Relaxed structures: In2HfSiO7

In In2HfSiO7, one In atom in 6 was replaced by Ge or Pb. All runs used one cell of 33 atoms, in which the atoms and the lattice relaxed.

In2HfSiO7 (Cm), relaxed in r2SCAN+rVV10:
{"group": "Cm", "cell": {"a": 6.608, "b": 8.742, "c": 5.189, "beta": 100.97}, "sites": [["Hf", "2a", 0.2414, 0.5, 0.5876], ["In", "4b", 0.4981, 0.1973, 0.0084], ["O", "2a", 0.0246, 0, 0.5358], ["O", "2a", 0.109, 0.5, 0.2125], ["O", "2a", 0.4249, 0, 0.6669], ["O", "4b", 0.234, 0.1551, 0.2335], ["O", "4b", 0.2525, 0.3127, 0.7996], ["Si", "2a", 0.2307, 0, 0.4143]]}

In2HfSiO7 (Cm), relaxed in HSE12:
{"group": "Cm", "cell": {"a": 6.575, "b": 8.806, "c": 5.224, "beta": 101.41}, "sites": [["Hf", "2a", 0.2411, 0.5, 0.5908], ["In", "4b", 0.0004, 0.3038, 0.0107], ["O", "2a", 0.022, 0, 0.5268], ["O", "2a", 0.1051, 0.5, 0.215], ["O", "2a", 0.4238, 0, 0.6615], ["O", "4b", 0.2321, 0.1536, 0.2302], ["O", "4b", 0.257, 0.3161, 0.8077], ["Si", "2a", 0.229, 0, 0.4087]]}

Ge substituting for In in In2HfSiO7 (Cm), 1 in 6, relaxed in r2SCAN:
33
Lattice="-5.6098 -0.0531 -5.0373 -4.3371 -4.3837 5.1669 -4.2427 4.2777 5.1554" pbc="T T T"
O -6.167 -0.578 -3.11
Hf -4.197 -0.143 -3.098
Si -7.48 -0.152 -2.21
O -7.159 1.29 -1.462
O -7.803 -1.35 -1.125
O -3.994 0.006 -1.142
Ge -6.544 2.423 -0.215
In -6.601 -2.681 0.145
In -10.073 1.76 0.411
O -5.401 1.652 0.945
O -8.094 2.455 0.89
O -8.557 -2.822 1.099
O -5.237 -1.515 1.218
O -3.11 0.126 1.727
O -9.78 -0.01 1.927
Hf -5.346 0.143 2.264
O -7.225 -0.089 2.728
Si -8.759 -0.077 3.212
O -5.788 2.877 4.031
O -5.648 -3.088 4.072
O -9.046 -1.464 4.067
O -4.611 0.174 4.111
O -8.989 1.262 4.142
O -11.334 -0.312 4.297
In -4.29 -1.674 5.026
In -7.617 -2.707 5.114
In -7.682 2.618 5.193
O -6.202 -1.568 6.076
O -6.402 1.492 6.331
O -10.695 -0.016 7.004
Hf -6.345 -0.149 7.386
O -8.22 -0.343 7.83
Si -9.734 -0.161 8.319

Ge substituting for In in In2HfSiO7 (Cm), 1 in 6, relaxed in PBEsol:
33
Lattice="-5.6123 -0.0428 -5.0443 -4.3208 -4.377 5.1625 -4.2447 4.2924 5.1538" pbc="T T T"
O -6.168 -0.562 -3.107
Hf -4.202 -0.137 -3.102
Si -7.489 -0.132 -2.212
O -7.182 1.325 -1.476
O -7.815 -1.337 -1.121
O -3.981 0.011 -1.149
Ge -6.535 2.448 -0.215
In -6.596 -2.667 0.13
In -10.07 1.779 0.4
O -8.108 2.479 0.888
O -5.39 1.655 0.954
O -8.545 -2.805 1.096
O -5.232 -1.516 1.216
O -3.116 0.122 1.717
O -9.773 0.001 1.904
Hf -5.34 0.145 2.26
O -7.215 -0.075 2.725
Si -8.758 -0.053 3.205
O -5.781 2.889 4.038
O -5.632 -3.061 4.051
O -9.04 -1.448 4.07
O -4.594 0.189 4.102
O -8.984 1.302 4.125
O -11.321 -0.27 4.275
In -4.27 -1.662 5.025
In -7.598 -2.697 5.106
In -7.673 2.64 5.197
O -6.183 -1.562 6.069
O -6.39 1.51 6.337
O -10.687 -0.012 6.98
Hf -6.333 -0.141 7.379
O -8.205 -0.323 7.813
Si -9.726 -0.138 8.308

Ge substituting for In in In2HfSiO7 (Cm), 1 in 6, relaxed in r2SCAN+rVV10:
33
Lattice="-5.6241 -0.0513 -5.0376 -4.329 -4.3744 5.1473 -4.2066 4.2017 5.1026" pbc="T T T"
O -6.173 -0.599 -3.168
Hf -4.203 -0.126 -3.099
Si -7.476 -0.16 -2.249
O -7.124 1.282 -1.518
O -7.785 -1.356 -1.159
O -4.007 0.004 -1.149
Ge -6.525 2.397 -0.247
In -6.603 -2.638 0.161
In -10.064 1.72 0.399
O -5.388 1.631 0.914
O -8.074 2.387 0.851
O -8.548 -2.774 1.117
O -5.228 -1.504 1.248
O -3.098 0.126 1.701
O -9.772 -0.019 1.896
Hf -5.338 0.166 2.275
O -7.212 -0.12 2.72
Si -8.752 -0.101 3.173
O -5.782 2.725 3.923
O -9.051 -1.484 4.029
O -5.635 -3.162 4.05
O -4.558 0.145 4.098
O -8.981 1.234 4.103
O -11.343 -0.335 4.259
In -4.263 -1.735 4.943
In -7.601 -2.707 5.083
In -7.656 2.554 5.145
O -6.144 -1.601 6.012
O -6.391 1.437 6.294
O -10.66 -0.1 6.909
Hf -6.309 -0.203 7.341
O -8.189 -0.491 7.729
Si -9.7 -0.292 8.22

Pb substituting for In in In2HfSiO7 (Cm), 1 in 6, spin-polarized, relaxed in r2SCAN:
33
Lattice="-5.6983 0.003 -5.107 -4.2732 -4.4219 5.1419 -4.2788 4.4276 5.1423" pbc="T T T"
Hf -4.408 0.011 -2.963
O -6.321 0.074 -2.574
Si -7.838 -0.065 -2.071
O -8.219 1.293 -1.205
O -7.99 -1.403 -1.123
O -3.852 0.036 -1.052
In -6.628 -2.716 -0.011
In -9.929 -1.746 0.01
Pb -6.655 2.557 0.013
O -5.258 -1.627 1.026
O -8.686 2.839 1.032
O -8.528 -2.802 1.062
O -4.916 1.726 1.152
O -3.129 -0.172 1.733
O -9.779 0.036 1.734
Hf -5.282 0.015 2.113
O -7.224 0.303 2.213
Si -8.654 0.113 2.956
O -8.665 -1.263 3.85
O -8.925 1.425 3.932
O -5.564 -3.077 3.967
O -4.906 -0.077 4.044
O -5.649 3.06 3.984
O -11.418 0.008 4.062
In -7.483 -2.609 5
In -4.349 1.696 5.087
In -7.607 2.711 5.125
O -6.221 1.579 6.143
O -6.097 -1.692 6.217
O -10.771 0.006 6.939
Hf -6.283 -0.036 7.263
O -8.206 -0.039 7.578
Si -9.691 -0.02 8.194

Pb substituting for In in In2HfSiO7 (Cm), 1 in 6, spin-polarized, relaxed in PBEsol:
33
Lattice="-5.6971 0.0142 -5.1162 -4.2578 -4.4233 5.1447 -4.2779 4.4392 5.1418" pbc="T T T"
Hf -4.403 0.021 -2.975
O -6.309 0.09 -2.583
Si -7.835 -0.038 -2.077
O -8.196 1.337 -1.215
O -7.985 -1.384 -1.126
O -3.833 0.033 -1.069
In -6.619 -2.692 -0.028
In -9.914 -1.726 0.008
Pb -6.632 2.605 0.006
O -5.238 -1.627 1.021
O -8.679 2.85 1.039
O -8.509 -2.788 1.057
O -4.926 1.713 1.146
O -3.125 -0.158 1.724
O -9.777 0.04 1.726
Hf -5.275 0.012 2.114
O -7.214 0.261 2.245
Si -8.664 0.108 2.967
O -8.706 -1.278 3.871
O -8.92 1.436 3.936
O -5.556 -3.058 3.962
O -4.87 -0.065 4.041
O -11.408 0.047 4.041
O -5.647 3.067 3.982
In -7.474 -2.616 5.007
In -4.334 1.711 5.08
In -7.593 2.722 5.118
O -6.205 1.593 6.141
O -6.089 -1.685 6.211
O -10.758 0.019 6.922
Hf -6.274 -0.024 7.256
O -8.191 -0.027 7.572
Si -9.683 -0.003 8.193

Pb substituting for In in In2HfSiO7 (Cm), 1 in 6, spin-polarized, relaxed in r2SCAN+rVV10:
33
Lattice="-5.7136 -0.0032 -5.1071 -4.2567 -4.3765 5.1054 -4.2609 4.3914 5.1149" pbc="T T T"
Hf -4.412 0.006 -2.955
O -6.33 0.076 -2.604
Si -7.848 -0.063 -2.108
O -7.998 -1.402 -1.162
O -8.236 1.293 -1.244
O -3.872 0.037 -1.045
In -6.623 -2.686 -0.034
In -9.925 -1.746 -0.024
Pb -6.652 2.503 0
O -8.51 -2.758 1.044
O -5.248 -1.63 1.024
O -8.673 2.805 1.007
O -4.902 1.745 1.162
O -3.126 -0.159 1.7
O -9.771 0.035 1.686
Hf -5.273 0.021 2.097
O -7.217 0.322 2.146
Si -8.641 0.12 2.899
O -8.64 -1.249 3.8
O -5.555 -3.041 3.925
O -8.917 1.433 3.872
O -5.646 3.02 3.948
O -4.913 -0.076 4.024
O -11.401 -0.003 4.026
In -7.46 -2.574 4.967
In -4.333 1.69 5.063
In -7.589 2.677 5.09
O -6.194 1.581 6.127
O -6.064 -1.697 6.196
O -10.748 0.006 6.871
Hf -6.254 -0.04 7.234
O -8.179 -0.034 7.514
Si -9.666 -0.017 8.121

Pb substituting for In in In2HfSiO7 (Cm), 1 in 6, spin-polarized, relaxed in HSE06:
33
Lattice="-5.6604 0.0091 -5.106 -4.2772 -4.4468 5.1824 -4.2833 4.4415 5.1728" pbc="T T T"
Hf -4.381 0.015 -2.966
O -6.285 0.068 -2.536
Si -7.799 -0.065 -2.025
O -8.165 1.291 -1.153
O -7.954 -1.404 -1.081
O -3.811 0.036 -1.052
In -6.616 -2.728 0.009
In -9.902 -1.749 0.038
Pb -6.651 2.593 0.041
O -5.255 -1.622 1.028
O -8.518 -2.835 1.076
O -4.927 1.701 1.12
O -8.669 2.86 1.053
O -3.127 -0.183 1.779
O -9.755 0.044 1.79
Hf -5.266 0.011 2.13
O -7.203 0.297 2.276
Si -8.634 0.113 3.015
O -8.652 -1.269 3.894
O -5.557 -3.097 4.012
O -8.901 1.421 3.992
O -5.633 3.076 4.029
O -4.88 -0.08 4.068
O -11.38 0.005 4.111
In -7.487 -2.616 5.024
In -4.357 1.69 5.118
In -7.603 2.729 5.167
O -6.113 -1.683 6.232
O -6.233 1.566 6.164
O -10.761 -0.006 7.021
Hf -6.284 -0.038 7.301
O -8.201 -0.049 7.659
Si -9.685 -0.03 8.278

Pb substituting for In in In2HfSiO7 (Cm), 1 in 6, spin-polarized, relaxed in HSE12:
33
Lattice="-5.6496 0.0054 -5.0963 -4.271 -4.4315 5.1715 -4.2728 4.424 5.1637" pbc="T T T"
Hf -4.372 0.012 -2.956
O -6.275 0.064 -2.528
Si -7.786 -0.071 -2.022
O -7.94 -1.409 -1.082
O -8.155 1.278 -1.148
O -3.803 0.036 -1.045
In -6.604 -2.725 0.011
In -9.885 -1.753 0.033
Pb -6.647 2.569 0.046
O -5.25 -1.617 1.026
O -8.65 2.846 1.047
O -8.502 -2.829 1.072
O -4.914 1.703 1.116
O -3.122 -0.185 1.776
O -9.736 0.045 1.785
Hf -5.255 0.013 2.126
O -7.19 0.315 2.258
Si -8.612 0.117 3.003
O -8.618 -1.261 3.876
O -5.548 -3.09 4.003
O -8.884 1.418 3.982
O -5.622 3.059 4.022
O -4.876 -0.084 4.061
O -11.35 -0.01 4.109
In -7.473 -2.603 5.011
In -4.351 1.68 5.112
In -7.59 2.716 5.16
O -6.098 -1.683 6.221
O -6.224 1.558 6.154
O -10.74 -0.012 7.009
Hf -6.269 -0.043 7.292
O -8.184 -0.055 7.649
Si -9.666 -0.037 8.263
